Relaxed structures: Cu5AuSn2

Biaxial strain was applied to Cu5AuSn2 in the (001) plane. Positive strain is tensile. Indices refer to the conventional cell of the ordered crystal (Amm2). On the hexagonal axes of the simpler crystal in which Cu and Au aren't told apart, (001) is of the type {10-10}. The atoms and the rest of the lattice relaxed, so that the only stress is the imposed one.

Cu5AuSn2 (Amm2), -0.75% biaxial strain in the (001) plane, relaxed in r2SCAN (VASP):
{"group": "Amm2", "cell": {"a": 4.258, "b": 5.679, "c": 9.912}, "sites": [["Au", "2b", 0.5, 0, 0.158], ["Cu", "2a", 0, 0, 0.8486], ["Cu", "4d", 0, 0.2459, 0.0716], ["Cu", "4e", 0.5, 0.2271, 0.9193], ["Sn", "2a", 0, 0, 0.3419], ["Sn", "2b", 0.5, 0, 0.6699]]}

Cu5AuSn2 (Amm2), -0.75% biaxial strain in the (001) plane, relaxed in PBEsol (VASP):
{"group": "Amm2", "cell": {"a": 4.25, "b": 5.639, "c": 9.806}, "sites": [["Au", "2b", 0.5, 0, 0.1586], ["Cu", "2a", 0, 0, 0.8468], ["Cu", "4d", 0, 0.2443, 0.0726], ["Cu", "4e", 0.5, 0.2283, 0.9191], ["Sn", "2a", 0, 0, 0.342], ["Sn", "2b", 0.5, 0, 0.6691]]}

Cu5AuSn2 (Amm2), -1.5% biaxial strain in the (001) plane, relaxed in r2SCAN (VASP):
{"group": "Amm2", "cell": {"a": 4.226, "b": 5.636, "c": 10.029}, "sites": [["Au", "2b", 0.5, 0, 0.1556], ["Cu", "2a", 0, 0, 0.8515], ["Cu", "4d", 0, 0.2498, 0.0705], ["Cu", "4e", 0.5, 0.2292, 0.9196], ["Sn", "2a", 0, 0, 0.3403], ["Sn", "2b", 0.5, 0, 0.6724]]}

Cu5AuSn2 (Amm2), -1.5% biaxial strain in the (001) plane, relaxed in PBEsol (VASP):
{"group": "Amm2", "cell": {"a": 4.218, "b": 5.596, "c": 9.918}, "sites": [["Au", "2b", 0.5, 0, 0.1563], ["Cu", "2a", 0, 0, 0.8494], ["Cu", "4d", 0, 0.248, 0.0716], ["Cu", "4e", 0.5, 0.2304, 0.9195], ["Sn", "2a", 0, 0, 0.3404], ["Sn", "2b", 0.5, 0, 0.6716]]}

Cu5AuSn2 (Amm2), -2.25% biaxial strain in the (001) plane, relaxed in r2SCAN (VASP):
{"group": "Amm2", "cell": {"a": 4.194, "b": 5.593, "c": 10.145}, "sites": [["Au", "2b", 0.5, 0, 0.1533], ["Cu", "2a", 0, 0, 0.8539], ["Cu", "4d", 0, 0.2468, 0.5695], ["Cu", "4e", 0.5, 0.2314, 0.9201], ["Sn", "2a", 0, 0, 0.3388], ["Sn", "2b", 0.5, 0, 0.675]]}

Cu5AuSn2 (Amm2), -2.25% biaxial strain in the (001) plane, relaxed in PBEsol (VASP):
{"group": "Amm2", "cell": {"a": 4.186, "b": 5.554, "c": 10.038}, "sites": [["Au", "2b", 0.5, 0, 0.1538], ["Cu", "2a", 0, 0, 0.8522], ["Cu", "4d", 0, 0.2482, 0.5705], ["Cu", "4e", 0.5, 0.2325, 0.92], ["Sn", "2a", 0, 0, 0.3386], ["Sn", "2b", 0.5, 0, 0.6744]]}

Cu5AuSn2 (Amm2), -2.25% biaxial strain in the (001) plane, other dimensions held, relaxed in r2SCAN (VASP):
{"group": "Amm2", "cell": {"a": 4.194, "b": 5.593, "c": 9.804}, "sites": [["Au", "2b", 0.5, 0, 0.1576], ["Cu", "2a", 0, 0, 0.848], ["Cu", "4d", 0, 0.2484, 0.0722], ["Cu", "4e", 0.5, 0.2299, 0.9191], ["Sn", "2a", 0, 0, 0.3414], ["Sn", "2b", 0.5, 0, 0.6705]]}

Cu5AuSn2 (Amm2), -2.25% biaxial strain in the (001) plane, other dimensions held, relaxed in PBEsol (VASP):
{"group": "Amm2", "cell": {"a": 4.186, "b": 5.554, "c": 9.704}, "sites": [["Au", "2b", 0.5, 0, 0.1581], ["Cu", "2a", 0, 0, 0.8466], ["Cu", "4d", 0, 0.247, 0.0732], ["Cu", "4e", 0.5, 0.2309, 0.9188], ["Sn", "2a", 0, 0, 0.3415], ["Sn", "2b", 0.5, 0, 0.6698]]}
